Relaxed structures: KMgLaWO6

In KMgLaWO6, every W atom was replaced by Mo or Te. Each began in the structure of KMgLaWO6, and the atoms and the lattice relaxed within its symmetry.

KMgLaWO6 (F-43m), unstable to distortion according to a learned potential, relaxed in PBE (VASP):
{"group": "F-43m", "cell": {"a": 7.968}, "sites": [["K", "4d", 0.25, 0.25, 0.75], ["La", "4c", 0.25, 0.25, 0.25], ["Mg", "4a", 0, 0, 0], ["O", "24f", 0, 0, 0.2577], ["W", "4b", 0, 0, 0.5]]}
